HfTiV10 (C2/m)

This crystal was modelled from TiV5 (Cmmm) by replacing 50% of the Ti by Hf in an ordered pattern.

PBEsol: plane-wave DFT, gave the structure
HSE06: hybrid DFT, relaxed for itself
PET-OMAD-S: machine-learned potential, relaxed for itself
r2SCAN: meta-GGA DFT, relaxed for itself

Computing times, on virtual CPUs of a shared AMD EPYC server
Method | k-points | One run
PBEsol | 6×6×5 | 57 s on 1 CPU
r2SCAN | 6×6×5 | 71 s on 1 CPU
HSE06 | 6×6×5 | 1.8 min on 8 CPUs
HISS | 6×6×5 | 2.1 min on 8 CPUs
PET-OMAD-S | n/a | under 1 s on 1 CPU
One run is the wall time to compute the 12-atom cell from scratch, at fixed geometry with those k-points, plus any analysis of its bands, orbitals and charges, which differs between methods.

PBEsol: This metal's shear constants change too much with the k-mesh or smearing to give. HSE06 tends to make a metal's bands too wide and its moments too large, so a GGA is often nearer to measurement. The density of states is a broadened average over interpolated bands, and can be 20% or more from the value at the Fermi level itself.

data_HfTiV10
_symmetry_space_group_name_H-M 'C2/m'
_symmetry_Int_Tables_number 12
_cell_length_a 8.786
_cell_length_b 6.034
_cell_length_c 6.676
_cell_angle_alpha 90
_cell_angle_beta 109.18
_cell_angle_gamma 90
loop_
_atom_site_label
_atom_site_fract_x
_atom_site_fract_y
_atom_site_fract_z
Hf1 0 0 0
Ti1 0 0.5 0
V1 0.25 0.25 0
V2 0.1683 0 0.6662
V3 0.3349 0 0.3338
V4 0.0901 0.2559 0.361

Property | PBEsol | HSE06 | PET-OMAD-S | r2SCAN
Formation energy (eV/atom) | 0.086 | 0.098 | 0.082 | 0.094
Volume per atom (Å³) | 13.93 | 14.22 | 13.88 | 14.31
Bulk modulus (GPa) | 170 | n/a | 149 | n/a
Density of states within 0.4 eV of E_F (states/eV per atom) | 1.60 | 1.06 | n/a | 1.55

It has no band gap in PBEsol, and the states at the Fermi level are mainly V d. It has none in HSE06 or HISS either.

At 0 K, PBEsol finds it unstable, with imaginary vibration at the zone centre (down to 48i cm⁻¹). In PBEsol it is unstable against its elements.